Relaxed structures: TaFe

In TaFe, one Ta atom in 16 was replaced by V or Nb. All runs used one cell of 32 atoms, in which the atoms and the lattice relaxed.

TaFe (Pm-3m), spin-polarized, relaxed in r2SCAN:
{"group": "Pm-3m", "cell": {"a": 3.062}, "sites": [["Fe", "1b", 0.5, 0.5, 0.5], ["Ta", "1a", 0, 0, 0]]}

V substituting for Ta in TaFe (Pm-3m), 1 in 16, spin-polarized, relaxed in r2SCAN (doubtful):
{"group": "Fm-3m", "cell": {"a": 12.22}, "sites": [["Fe", "32f", 0.1228, 0.1228, 0.1228], ["Fe", "32f", 0.125, 0.125, 0.375], ["Ta", "4b", 0, 0, 0.5], ["Ta", "8c", 0.25, 0.25, 0.25], ["Ta", "24d", 0, 0.25, 0.25], ["Ta", "24e", 0, 0, 0.2487], ["V", "4a", 0, 0, 0]]}

V substituting for Ta in TaFe (Pm-3m), 1 in 16, spin-polarized, relaxed in PBEsol:
{"group": "Fm-3m", "cell": {"a": 12.072}, "sites": [["Fe", "32f", 0.1232, 0.1232, 0.1232], ["Fe", "32f", 0.1249, 0.1249, 0.3751], ["Ta", "4b", 0, 0, 0.5], ["Ta", "8c", 0.25, 0.25, 0.25], ["Ta", "24d", 0, 0.25, 0.25], ["Ta", "24e", 0, 0, 0.2473], ["V", "4a", 0, 0, 0]]}

Nb substituting for Ta in TaFe (Pm-3m), 1 in 16, spin-polarized, relaxed in r2SCAN:
{"group": "Fm-3m", "cell": {"a": 12.252}, "sites": [["Fe", "32f", 0.1249, 0.1249, 0.3751], ["Fe", "32f", 0.1254, 0.1254, 0.1254], ["Nb", "4a", 0, 0, 0], ["Ta", "4b", 0, 0, 0.5], ["Ta", "8c", 0.25, 0.25, 0.25], ["Ta", "24d", 0, 0.25, 0.25], ["Ta", "24e", 0, 0, 0.2502]]}

Nb substituting for Ta in TaFe (Pm-3m), 1 in 16, spin-polarized, relaxed in PBEsol:
{"group": "Fm-3m", "cell": {"a": 12.112}, "sites": [["Fe", "32f", 0.1247, 0.1247, 0.3753], ["Fe", "32f", 0.1258, 0.1258, 0.1258], ["Nb", "4a", 0, 0, 0], ["Ta", "4b", 0, 0, 0.5], ["Ta", "8c", 0.25, 0.25, 0.25], ["Ta", "24d", 0, 0.25, 0.25], ["Ta", "24e", 0, 0, 0.2495]]}
